Trigonal HfZrTiO6 from first principles

The starting structure is that of HfO2 (Fm-3m), with 1/3 of the Hf replaced by Zr and 1/3 of the Hf replaced by Ti in one ordered arrangement.

Method
Structure relaxed by PBE in the program VASP. Also run on that structure: r2SCAN (VASP). Relaxed separately: the machine-learned potential SevenNet-0.

Computing times, on virtual CPUs of a shared server
Method | k-points | One run
PBE (VASP) | 11×11×4 | 3.6 min on 1 CPU
r2SCAN (VASP) | 11×11×4 | 4 min on 2 CPUs
SevenNet-0 | n/a | under 1 s on 1 CPU
One run is the wall time to compute the 9-atom cell from scratch, at fixed geometry with those k-points, plus any analysis of its bands, orbitals and charges, which differs between methods.

A machine-learned potential finds that this structure, once disturbed, distorts and gains at least 130 meV per atom.

Properties
Property | Method and value
Band gap (eV) | PBE gives 1.86, r2SCAN gives 2.26
Formation energy (eV/atom) | PBE gives −3.197, SevenNet-0 gives −3.216
Volume per atom (Å³) | PBE gives 10.51, SevenNet-0 gives 10.58
Harmonic-mean electron mass (m_e) | PBE gives 2.022
Harmonic-mean hole mass (m_e) | PBE gives 0.72

In PBE the gap is indirect; the valence edge is mainly O p; the conduction edge is mainly Ti d.

Stability
At 0 K, SevenNet-0 finds it unstable, with imaginary vibration at the zone centre (down to 67i cm⁻¹).

Structure
{"space_group": "P3m1 (No. 156)", "abc_angstrom": [3.566, 3.566, 8.589], "angles": [90, 90, 120], "sites": [["O", "1a", 0, 0, 0.7379], ["O", "1c", 0.6667, 0.3333, 0.904], ["O", "1c", 0.6667, 0.3333, 0.4283], ["O", "1b", 0.3333, 0.6667, 0.5928], ["O", "1b", 0.3333, 0.6667, 0.0817], ["O", "1a", 0, 0, 0.2571], ["Ti", "1c", 0.6667, 0.3333, 0.6647], ["Zr", "1a", 0, 0, 0.9914], ["Hf", "1b", 0.3333, 0.6667, 0.342]]}

Hf has 8 O at 2.15 to 2.24 Å; Zr has 8 O at 2.18 to 2.28 Å; Ti has 8 O at 2.03 to 2.15 Å.